Relaxed structures: SrMoO3

In SrMoO3, every Mo atom was replaced by Ti or Hf. Each began in the structure of SrMoO3, and the atoms and the lattice relaxed within its symmetry.

SrHfO3 (Pm-3m), held on the lattice of SrMoO3, relaxed in PBEsol (Quantum ESPRESSO):
{"group": "Pm-3m", "cell": {"a": 3.948}, "sites": [["Hf", "1a", 0, 0, 0], ["O", "3d", 0, 0, 0.5], ["Sr", "1b", 0.5, 0.5, 0.5]]}
